Relaxed structures: Y4Zn4AlPb

Biaxial strain was applied to Y4Zn4AlPb in the (100) plane. Positive strain is tensile. The atoms and the rest of the lattice relaxed, so that the only stress is the imposed one.

Y4Zn4AlPb (P4/m), relaxed in HSE06:
{"group": "P4/m", "cell": {"a": 7.082, "c": 4.538}, "sites": [["Al", "1b", 0, 0, 0.5], ["Pb", "1d", 0.5, 0.5, 0.5], ["Y", "4j", 0.1708, 0.6754, 0], ["Zn", "4k", 0.1135, 0.3642, 0.5]]}

Y4Zn4AlPb (P4/m), -0.8% biaxial strain in the (100) plane, relaxed in r2SCAN:
{"group": "P2/m", "cell": {"a": 7.006, "b": 4.453, "c": 7.098, "beta": 90.05}, "sites": [["Al", "1b", 0, 0.5, 0], ["Pb", "1h", 0.5, 0.5, 0.5], ["Y", "2m", 0.1726, 0, 0.3256], ["Y", "2m", 0.3231, 0, 0.8303], ["Zn", "2n", 0.112, 0.5, 0.6355], ["Zn", "2n", 0.3647, 0.5, 0.1124]]}

Y4Zn4AlPb (P4/m), -0.8% biaxial strain in the (100) plane, relaxed in PBEsol:
{"group": "P2/m", "cell": {"a": 6.961, "b": 4.372, "c": 7.057, "beta": 90.09}, "sites": [["Al", "1b", 0, 0.5, 0], ["Pb", "1h", 0.5, 0.5, 0.5], ["Y", "2m", 0.1727, 0, 0.3256], ["Y", "2m", 0.3232, 0, 0.8303], ["Zn", "2n", 0.113, 0.5, 0.6354], ["Zn", "2n", 0.365, 0.5, 0.1135]]}

Y4Zn4AlPb (P4/m), -0.8% biaxial strain in the (100) plane, relaxed in HSE06:
{"group": "P2/m", "cell": {"a": 7.025, "b": 4.503, "c": 7.114, "beta": 90.03}, "sites": [["Al", "1b", 0, 0.5, 0], ["Pb", "1h", 0.5, 0.5, 0.5], ["Y", "2m", 0.1726, 0, 0.3262], ["Y", "2m", 0.3231, 0, 0.8308], ["Zn", "2n", 0.1132, 0.5, 0.6359], ["Zn", "2n", 0.3646, 0.5, 0.1141]]}

Y4Zn4AlPb (P4/m), -1.6% biaxial strain in the (100) plane, relaxed in r2SCAN:
{"group": "P2/m", "cell": {"a": 6.95, "b": 4.417, "c": 7.136, "beta": 90.12}, "sites": [["Al", "1b", 0, 0.5, 0], ["Pb", "1h", 0.5, 0.5, 0.5], ["Y", "2m", 0.1743, 0, 0.327], ["Y", "2m", 0.3219, 0, 0.8317], ["Zn", "2n", 0.112, 0.5, 0.6353], ["Zn", "2n", 0.3651, 0.5, 0.1128]]}

Y4Zn4AlPb (P4/m), -1.6% biaxial strain in the (100) plane, relaxed in PBEsol:
{"group": "P2/m", "cell": {"a": 6.905, "b": 4.336, "c": 7.1, "beta": 90.18}, "sites": [["Al", "1b", 0, 0.5, 0], ["Pb", "1h", 0.5, 0.5, 0.5], ["Y", "2m", 0.1745, 0, 0.3271], ["Y", "2m", 0.322, 0, 0.8316], ["Zn", "2n", 0.1129, 0.5, 0.6353], ["Zn", "2n", 0.3653, 0.5, 0.114]]}

Y4Zn4AlPb (P4/m), -1.6% biaxial strain in the (100) plane, relaxed in HSE06:
{"group": "P2/m", "cell": {"a": 6.968, "b": 4.467, "c": 7.15, "beta": 90.08}, "sites": [["Al", "1b", 0, 0.5, 0], ["Pb", "1h", 0.5, 0.5, 0.5], ["Y", "2m", 0.1744, 0, 0.3278], ["Y", "2m", 0.3216, 0, 0.8324], ["Zn", "2n", 0.113, 0.5, 0.636], ["Zn", "2n", 0.3651, 0.5, 0.1147]]}

Y4Zn4AlPb (P4/m), -2.4% biaxial strain in the (100) plane, relaxed in r2SCAN:
{"group": "P2/m", "cell": {"a": 6.893, "b": 4.382, "c": 7.18, "beta": 90.21}, "sites": [["Al", "1b", 0, 0.5, 0], ["Pb", "1h", 0.5, 0.5, 0.5], ["Y", "2m", 0.1759, 0, 0.3282], ["Y", "2m", 0.3207, 0, 0.8331], ["Zn", "2n", 0.1122, 0.5, 0.635], ["Zn", "2n", 0.3654, 0.5, 0.1132]]}

Y4Zn4AlPb (P4/m), -2.4% biaxial strain in the (100) plane, relaxed in PBEsol:
{"group": "P2/m", "cell": {"a": 6.849, "b": 4.301, "c": 7.148, "beta": 90.26}, "sites": [["Al", "1b", 0, 0.5, 0], ["Pb", "1h", 0.5, 0.5, 0.5], ["Y", "2m", 0.176, 0, 0.3282], ["Y", "2m", 0.3208, 0, 0.833], ["Zn", "2n", 0.1129, 0.5, 0.635], ["Zn", "2n", 0.3657, 0.5, 0.1144]]}

Y4Zn4AlPb (P4/m), -2.4% biaxial strain in the (100) plane, relaxed in HSE06:
{"group": "P2/m", "cell": {"a": 6.911, "b": 4.43, "c": 7.191, "beta": 90.17}, "sites": [["Al", "1b", 0, 0.5, 0], ["Pb", "1h", 0.5, 0.5, 0.5], ["Y", "2m", 0.1763, 0, 0.3294], ["Y", "2m", 0.3202, 0, 0.834], ["Zn", "2n", 0.113, 0.5, 0.636], ["Zn", "2n", 0.3656, 0.5, 0.1152]]}

Y4Zn4AlPb (P4/m), -2.4% biaxial strain in the (100) plane, other dimensions held, relaxed in r2SCAN:
{"group": "P2/m", "cell": {"a": 6.893, "b": 4.382, "c": 7.063, "beta": 90.0}, "sites": [["Al", "1b", 0, 0.5, 0], ["Pb", "1h", 0.5, 0.5, 0.5], ["Y", "2m", 0.174, 0, 0.3266], ["Y", "2m", 0.3221, 0, 0.8312], ["Zn", "2n", 0.1123, 0.5, 0.6355], ["Zn", "2n", 0.3649, 0.5, 0.1133]]}

Y4Zn4AlPb (P4/m), -2.4% biaxial strain in the (100) plane, other dimensions held, relaxed in PBEsol:
{"group": "P2/m", "cell": {"a": 6.849, "b": 4.301, "c": 7.017, "beta": 90.0}, "sites": [["Al", "1b", 0, 0.5, 0], ["Pb", "1h", 0.5, 0.5, 0.5], ["Y", "2m", 0.1739, 0, 0.3263], ["Y", "2m", 0.3222, 0, 0.831], ["Zn", "2n", 0.1132, 0.5, 0.6355], ["Zn", "2n", 0.365, 0.5, 0.1144]]}

Y4Zn4AlPb (P4/m), -2.4% biaxial strain in the (100) plane, other dimensions held, relaxed in HSE06:
{"group": "P2/m", "cell": {"a": 6.911, "b": 4.43, "c": 7.081, "beta": 90.0}, "sites": [["Al", "1b", 0, 0.5, 0], ["Pb", "1h", 0.5, 0.5, 0.5], ["Y", "2m", 0.1743, 0, 0.3276], ["Y", "2m", 0.3219, 0, 0.8319], ["Zn", "2n", 0.1133, 0.5, 0.6361], ["Zn", "2n", 0.3649, 0.5, 0.115]]}
